Relaxed structures: SnGeSi2O8

Biaxial strain was applied to SnGeSi2O8 in the (100) plane. Positive strain is tensile. Indices refer to the conventional cell of the ordered crystal (Cmm2). On the tetragonal axes of the simpler crystal in which Ge and Sn aren't told apart, (100) is of the type {110}. The atoms and the rest of the lattice relaxed, so that the only stress is the imposed one.

SnGeSi2O8 (Cmm2), -1.6% biaxial strain in the (100) plane, relaxed in PBEsol (VASP):
{"group": "Cmm2", "cell": {"a": 6.175, "b": 6.178, "c": 5.681}, "sites": [["Ge", "2a", 0, 0, 0.4898], ["O", "4d", 0.1778, 0, 0.7623], ["O", "4d", 0.1996, 0, 0.2386], ["O", "4e", 0, 0.2949, 0.0271], ["O", "4e", 0, 0.3045, 0.4723], ["Si", "2a", 0, 0, 0.0108], ["Si", "2b", 0, 0.5, 0.2453], ["Sn", "2b", 0, 0.5, 0.7536]]}

SnGeSi2O8 (Cmm2), -0.8% biaxial strain in the (100) plane, relaxed in PBEsol (VASP):
{"group": "Cmm2", "cell": {"a": 6.159, "b": 6.225, "c": 5.728}, "sites": [["Ge", "2a", 0, 0, 0.5105], ["O", "4d", 0.195, 0.5, 0.5278], ["O", "4d", 0.2046, 0.5, 0.9728], ["O", "4e", 0, 0.1777, 0.2377], ["O", "4e", 0, 0.1991, 0.7614], ["Si", "2a", 0, 0, 0.989], ["Si", "2b", 0, 0.5, 0.7547], ["Sn", "2b", 0, 0.5, 0.2464]]}

SnGeSi2O8 (Cmm2), +0.8% biaxial strain in the (100) plane, relaxed in PBEsol (VASP):
{"group": "Cmm2", "cell": {"a": 6.12, "b": 6.326, "c": 5.82}, "sites": [["Ge", "2a", 0, 0, 0.5112], ["O", "4d", 0.1941, 0.5, 0.5281], ["O", "4d", 0.2037, 0.5, 0.9725], ["O", "4e", 0, 0.1773, 0.2376], ["O", "4e", 0, 0.1979, 0.7614], ["Si", "2a", 0, 0, 0.9883], ["Si", "2b", 0, 0.5, 0.7549], ["Sn", "2b", 0, 0.5, 0.2463]]}

SnGeSi2O8 (Cmm2), +1.6% biaxial strain in the (100) plane, relaxed in PBEsol (VASP):
{"group": "Cmm2", "cell": {"a": 6.101, "b": 6.376, "c": 5.866}, "sites": [["Ge", "2a", 0, 0, 0.5117], ["O", "4d", 0.1936, 0.5, 0.5282], ["O", "4d", 0.2033, 0.5, 0.9724], ["O", "4e", 0, 0.1772, 0.2376], ["O", "4e", 0, 0.1973, 0.7615], ["Si", "2a", 0, 0, 0.9879], ["Si", "2b", 0, 0.5, 0.7549], ["Sn", "2b", 0, 0.5, 0.2462]]}

SnGeSi2O8 (Cmm2), +1.6% biaxial strain in the (100) plane, other dimensions held, relaxed in PBEsol (VASP):
{"group": "Cmm2", "cell": {"a": 6.139, "b": 6.376, "c": 5.866}, "sites": [["Ge", "2a", 0, 0, 0.5116], ["O", "4d", 0.1935, 0.5, 0.5281], ["O", "4d", 0.203, 0.5, 0.9724], ["O", "4e", 0, 0.1771, 0.2375], ["O", "4e", 0, 0.197, 0.7615], ["Si", "2a", 0, 0, 0.9881], ["Si", "2b", 0, 0.5, 0.7549], ["Sn", "2b", 0, 0.5, 0.2463]]}
